Ni8SnAs2 (P-1)

The starting structure is a calculated one from the Alexandria database (agm005903900).

Structure relaxed by r2SCAN in our DFT code. Also run on that structure: the hybrid HSE06 (our DFT code). Relaxed separately: PBEsol (our DFT code) and the machine-learned potential PET-OMat-S.

Computing times, on virtual CPUs of a shared AMD EPYC server
Method | k-points | One run
r2SCAN (our DFT code) | 8×7×6 | 2.9 min on 2 CPUs
r2SCAN (VASP) | 8×7×6 | not given
PBEsol (our DFT code) | 8×7×6 | 2 min on 1 CPU
r2SCAN+rVV10 (our DFT code) | 8×7×6 | 79 s on 2 CPUs
HSE06 (our DFT code) | 8×7×6 | 2.7 min on 12 CPUs
HSE12s (our DFT code) | 8×7×6 | 3.2 min on 12 CPUs
PET-OMat-S | n/a | under 1 s on 1 CPU
One run is the wall time to compute the 11-atom cell from scratch, at fixed geometry with those k-points, plus any analysis of its bands, orbitals and charges, which differs between methods.

The properties listed below are for a state with no moment on Ni. HSE06 tends to make a metal's bands too wide and its moments too large, so a GGA is often nearer to measurement. The density of states is a broadened average over interpolated bands, and can be 20% or more from the value at the Fermi level itself.

data_Ni8SnAs2
_symmetry_space_group_name_H-M 'P-1'
_symmetry_Int_Tables_number 2
_cell_length_a 4.464
_cell_length_b 5.036
_cell_length_c 6.771
_cell_angle_alpha 108.18
_cell_angle_beta 106.9
_cell_angle_gamma 97.83
loop_
_atom_site_label
_atom_site_fract_x
_atom_site_fract_y
_atom_site_fract_z
Ni1 0.809 0.0519 0.6201
Ni2 0.203 0.4586 0.3603
Ni3 0.2696 0.602 0.0234
Ni4 0.6248 0.1255 0.2401
As1 0.3007 0.3594 0.6813
Sn1 0 0 0

At 0 K, PBEsol finds no imaginary vibration at the zone centre.

Property | r2SCAN | HSE06 | PBEsol | PET-OMat-S
Formation energy (eV/atom) | −0.161 | n/a | −0.234 | −0.188
Volume per atom (Å³) | 12.18 | n/a | 12.05 | 12.51
Bulk modulus (GPa) | n/a | n/a | 189 | 164
Density of states within 0.4 eV of E_F (states/eV per atom) | 0.69 | 0.38 | 0.73 | n/a
Shear modulus (GPa) | n/a | n/a | 47 | 40
Debye temperature from elasticity (K) | n/a | n/a | 329 | 308
Highest phonon at Γ (cm⁻¹) | n/a | n/a | 332 | 310

It has no band gap in r2SCAN, and the states at the Fermi level are mainly Ni d. It has none in HSE06 or HSE12s either.